Relaxed structures: Y2GeSb

The outermost plane of Y on both faces of a (001) film of Y2GeSb was replaced by Sc, La or Lu. The film has 16 atoms in its cell. They relaxed, at the in-plane lattice that an earlier step gave it.

A (001) film of Y2GeSb, about 8 Å thick (on the ordered crystal's own axes), relaxed in PBEsol:
16
Lattice="11.6463 0 0 -0.8067 4.2591 0 0 0 19.1379" pbc="T T F"
Sb 4.263 0.808 6.146
Y 1.273 0.241 6.5
Ge 10.464 1.982 6.591
Y 7.176 1.359 6.734
Y 3.554 2.879 8.257
Ge 0.509 2.302 8.491
Y 9.454 3.997 8.57
Sb 6.551 3.447 8.675
Sb 4.289 0.812 10.463
Y 1.386 0.263 10.568
Ge 10.33 1.957 10.647
Y 7.285 1.38 10.88
Y 3.664 2.9 12.404
Ge 0.376 2.277 12.547
Y 9.567 4.018 12.638
Sb 6.576 3.452 12.992

A (001) film of Y2GeSb, about 8 Å thick (on the ordered crystal's own axes), relaxed in r2SCAN:
16
Lattice="11.6463 0 0 -0.8067 4.2591 0 0 0 19.1379" pbc="T T F"
Sb 4.318 0.818 6.037
Y 1.296 0.246 6.378
Ge 10.456 1.98 6.553
Y 7.233 1.37 6.681
Y 3.587 2.885 8.18
Ge 0.597 2.319 8.37
Y 9.504 4.006 8.572
Sb 6.596 3.455 8.658
Sb 4.244 0.804 10.48
Y 1.336 0.253 10.566
Ge 10.243 1.94 10.768
Y 7.253 1.374 10.958
Y 3.607 2.889 12.457
Ge 0.384 2.279 12.585
Y 9.543 4.014 12.76
Sb 6.522 3.441 13.101

A (001) film of Y2GeSb, about 8 Å thick (on the ordered crystal's own axes), with Sc for the outermost Y, relaxed in PBEsol:
16
Lattice="11.6463 0 0 -0.8067 4.2591 0 0 0 19.8456" pbc="T T F"
Sb 4.09 0.775 6.564
Ge 10.666 2.02 6.913
Y 6.967 1.32 7.044
Sc 1.281 0.243 7.07
Y 3.522 2.873 8.687
Y 9.471 4 8.829
Ge 0.538 2.308 8.919
Sb 6.55 3.447 8.972
Sb 4.29 0.813 10.873
Ge 10.301 1.951 10.927
Y 1.369 0.259 11.017
Y 7.318 1.386 11.159
Y 3.873 2.94 12.802
Sc 9.558 4.016 12.775
Ge 0.174 2.239 12.933
Sb 6.75 3.485 13.282

A (001) film of Y2GeSb, about 8 Å thick (on the ordered crystal's own axes), with Sc for the outermost Y, relaxed in r2SCAN:
16
Lattice="11.6463 0 0 -0.8067 4.2591 0 0 0 19.8456" pbc="T T F"
Sb 4.128 0.782 6.474
Ge 10.656 2.018 6.867
Sc 1.29 0.244 6.973
Y 7.022 1.33 6.986
Y 3.538 2.876 8.632
Ge 0.571 2.314 8.846
Y 9.499 4.005 8.829
Sb 6.575 3.451 8.947
Sb 4.264 0.808 10.899
Y 1.34 0.254 11.017
Ge 10.268 1.945 11
Y 7.302 1.383 11.214
Y 3.818 2.929 12.86
Sc 9.55 4.015 12.872
Ge 0.184 2.241 12.978
Sb 6.711 3.477 13.371

A (001) film of Y2GeSb, about 8 Å thick (on the ordered crystal's own axes), with La for the outermost Y, relaxed in PBEsol:
16
Lattice="11.6463 0 0 -0.8067 4.2591 0 0 0 19.8456" pbc="T T F"
Sb 4.377 0.829 6.456
La 1.233 0.233 6.593
Ge 10.321 1.955 7.012
Y 7.283 1.38 7.129
Y 3.58 2.884 8.555
Ge 0.503 2.301 8.762
Y 9.448 3.995 9.02
Sb 6.553 3.447 9.076
Y 1.392 0.264 10.826
Sb 4.286 0.812 10.77
Ge 10.336 1.958 11.083
Y 7.259 1.375 11.291
Y 3.556 2.88 12.717
Ge 0.519 2.304 12.834
La 9.607 4.026 13.252
Sb 6.463 3.43 13.39

A (001) film of Y2GeSb, about 8 Å thick (on the ordered crystal's own axes), with La for the outermost Y, relaxed in r2SCAN:
16
Lattice="11.6463 0 0 -0.8067 4.2591 0 0 0 19.8456" pbc="T T F"
Sb 4.433 0.84 6.339
La 1.26 0.239 6.448
Ge 10.332 1.957 6.968
Y 7.325 1.387 7.081
Y 3.617 2.891 8.47
Ge 0.595 2.319 8.629
Y 9.504 4.006 9.015
Sb 6.604 3.457 9.07
Y 1.336 0.253 10.831
Sb 4.236 0.802 10.775
Ge 10.245 1.94 11.216
Y 7.223 1.368 11.376
Y 3.515 2.872 12.764
Ge 0.507 2.302 12.877
La 9.58 4.021 13.397
Sb 6.407 3.42 13.507

A (001) film of Y2GeSb, about 8 Å thick (on the ordered crystal's own axes), with Lu for the outermost Y, relaxed in PBEsol:
16
Lattice="11.6463 0 0 -0.8067 4.2591 0 0 0 19.8456" pbc="T T F"
Sb 4.197 0.795 6.519
Ge 10.56 2 6.908
Lu 1.286 0.244 6.95
Y 7.093 1.344 7.068
Y 3.544 2.877 8.643
Ge 0.526 2.306 8.884
Y 9.464 3.999 8.872
Sb 6.554 3.447 9.005
Sb 4.286 0.812 10.84
Y 1.376 0.261 10.973
Ge 10.314 1.954 10.961
Y 7.296 1.382 11.203
Y 3.746 2.916 12.777
Ge 0.28 2.259 12.937
Lu 9.554 4.016 12.895
Sb 6.642 3.464 13.327

A (001) film of Y2GeSb, about 8 Å thick (on the ordered crystal's own axes), with Lu for the outermost Y, relaxed in r2SCAN:
16
Lattice="11.6463 0 0 -0.8067 4.2591 0 0 0 19.8456" pbc="T T F"
Sb 4.247 0.804 6.418
Lu 1.307 0.248 6.849
Ge 10.543 1.997 6.874
Y 7.155 1.355 7.013
Y 3.573 2.883 8.573
Ge 0.604 2.32 8.773
Y 9.508 4.007 8.874
Sb 6.593 3.455 8.983
Sb 4.246 0.804 10.863
Y 1.331 0.252 10.971
Ge 10.235 1.939 11.072
Y 7.267 1.376 11.273
Y 3.684 2.904 12.833
Ge 0.297 2.262 12.971
Lu 9.533 4.012 12.996
Sb 6.593 3.455 13.427
